Relaxed structures: SrO4Br2

In SrO4Br2, every Sr atom was replaced by Ca or Ba. Each began in the structure of SrO4Br2, and the atoms and the lattice relaxed within its symmetry.

SrO4Br2 (Ccce), relaxed in rVV10 (VASP):
{"group": "Ccce", "origin": 2, "cell": {"a": 6.168, "b": 12.979, "c": 6.076}, "sites": [["Br", "8f", 0, 0.0696, 0.75], ["O", "16i", 0.1691, 0.1489, 0.5851], ["Sr", "4a", 0, 0.25, 0.25]]}

SrO4Br2 (Ccce), relaxed in BLYP+D3(BJ) (our DFT code):
{"group": "Ccce", "origin": 2, "cell": {"a": 6.153, "b": 12.945, "c": 6.071}, "sites": [["Br", "8f", 0, 0.0694, 0.75], ["O", "16i", 0.1681, 0.1485, 0.586], ["Sr", "4a", 0, 0.25, 0.25]]}

SrO4Br2 (Ccce), relaxed in PBEsol+D3(BJ) (SIESTA) (doubtful: it relaxed to a cell whose proportions differ from the given one's by over 8%):
{"group": "Ccce", "origin": 2, "cell": {"a": 6.034, "b": 12.208, "c": 5.943}, "sites": [["Br", "8f", 0, 0.0623, 0.75], ["O", "16i", 0.1747, 0.1449, 0.5819], ["Sr", "4a", 0, 0.25, 0.25]]}

CaO4Br2 (Ccce), relaxed in rVV10 (VASP):
{"group": "Ccce", "origin": 2, "cell": {"a": 5.955, "b": 12.821, "c": 5.862}, "sites": [["Br", "8f", 0, 0.074, 0.75], ["Ca", "4a", 0, 0.25, 0.25], ["O", "16i", 0.1729, 0.1553, 0.5792]]}

CaO4Br2 (Ccce), relaxed in r2SCAN+D3(BJ) (our DFT code):
{"group": "Ccce", "origin": 2, "cell": {"a": 5.881, "b": 12.801, "c": 5.773}, "sites": [["Br", "8f", 0, 0.0758, 0.75], ["Ca", "4a", 0, 0.25, 0.25], ["O", "16i", 0.1693, 0.1559, 0.5825]]}

CaO4Br2 (Ccce), relaxed in BLYP+D3(BJ) (our DFT code):
{"group": "Ccce", "origin": 2, "cell": {"a": 5.932, "b": 12.771, "c": 5.846}, "sites": [["Br", "8f", 0, 0.0736, 0.75], ["Ca", "4a", 0, 0.25, 0.25], ["O", "16i", 0.1722, 0.1547, 0.5801]]}

CaO4Br2 (Ccce), relaxed in PBEsol+D3(BJ) (SIESTA) (doubtful: it relaxed to a cell whose proportions differ from the given one's by over 8%):
{"group": "Ccce", "origin": 2, "cell": {"a": 5.833, "b": 12.018, "c": 5.747}, "sites": [["Br", "8f", 0, 0.0662, 0.75], ["Ca", "4a", 0, 0.25, 0.25], ["O", "16i", 0.1782, 0.1516, 0.5766]]}

BaO4Br2 (Ccce), relaxed in rVV10 (VASP):
{"group": "Ccce", "origin": 2, "cell": {"a": 6.411, "b": 13.205, "c": 6.294}, "sites": [["Ba", "4a", 0, 0.25, 0.25], ["Br", "8f", 0, 0.0641, 0.75], ["O", "16i", 0.1648, 0.1419, 0.5924]]}

BaO4Br2 (Ccce), relaxed in r2SCAN+D3(BJ) (our DFT code):
{"group": "Ccce", "origin": 2, "cell": {"a": 6.381, "b": 13.178, "c": 6.237}, "sites": [["Ba", "4a", 0, 0.25, 0.25], ["Br", "8f", 0, 0.0662, 0.75], ["O", "16i", 0.1606, 0.1429, 0.5968]]}

BaO4Br2 (Ccce), relaxed in BLYP+D3(BJ) (our DFT code):
{"group": "Ccce", "origin": 2, "cell": {"a": 6.407, "b": 13.219, "c": 6.317}, "sites": [["Ba", "4a", 0, 0.25, 0.25], ["Br", "8f", 0, 0.0644, 0.75], ["O", "16i", 0.1631, 0.1416, 0.5932]]}

BaO4Br2 (Ccce), relaxed in PBEsol+D3(BJ) (SIESTA) (doubtful: it relaxed to a cell whose proportions differ from the given one's by over 8%):
{"group": "Ccce", "origin": 2, "cell": {"a": 6.256, "b": 12.502, "c": 6.138}, "sites": [["Ba", "4a", 0, 0.25, 0.25], ["Br", "8f", 0, 0.0564, 0.75], ["O", "16i", 0.171, 0.137, 0.5893]]}

CaO4Br2 (Ccce), held on the lattice of SrO4Br2, relaxed in HSE06+D3 (VASP):
{"group": "Ccce", "origin": 2, "cell": {"a": 6.105, "b": 13.638, "c": 6.022}, "sites": [["Br", "8f", 0, 0.0899, 0.75], ["Ca", "4a", 0, 0.25, 0.25], ["O", "16i", 0.1631, 0.1628, 0.5856]]}

CaO4Br2 (Ccce), held on the lattice of SrO4Br2, relaxed in rVV10 (VASP):
{"group": "Ccce", "origin": 2, "cell": {"a": 6.168, "b": 12.978, "c": 6.076}, "sites": [["Br", "8f", 0, 0.0808, 0.75], ["Ca", "4a", 0, 0.25, 0.25], ["O", "16i", 0.1697, 0.159, 0.5808]]}

CaO4Br2 (Ccce), held on the lattice of SrO4Br2, relaxed in r2SCAN+D3(BJ) (our DFT code):
{"group": "Ccce", "origin": 2, "cell": {"a": 6.107, "b": 12.945, "c": 5.995}, "sites": [["Br", "8f", 0, 0.0826, 0.75], ["Ca", "4a", 0, 0.25, 0.25], ["O", "16i", 0.1657, 0.1599, 0.5844]]}

CaO4Br2 (Ccce), held on the lattice of SrO4Br2, relaxed in BLYP+D3(BJ) (our DFT code):
{"group": "Ccce", "origin": 2, "cell": {"a": 6.152, "b": 12.944, "c": 6.071}, "sites": [["Br", "8f", 0, 0.0802, 0.75], ["Ca", "4a", 0, 0.25, 0.25], ["O", "16i", 0.1688, 0.1582, 0.5818]]}

CaO4Br2 (Ccce), held on the lattice of SrO4Br2, relaxed in PBEsol+D3(BJ) (SIESTA) (doubtful: it relaxed to a cell whose proportions differ from the given one's by over 8%):
{"group": "Ccce", "origin": 2, "cell": {"a": 6.034, "b": 12.211, "c": 5.943}, "sites": [["Br", "8f", 0, 0.0742, 0.75], ["Ca", "4a", 0, 0.25, 0.25], ["O", "16i", 0.1745, 0.1558, 0.5774]]}
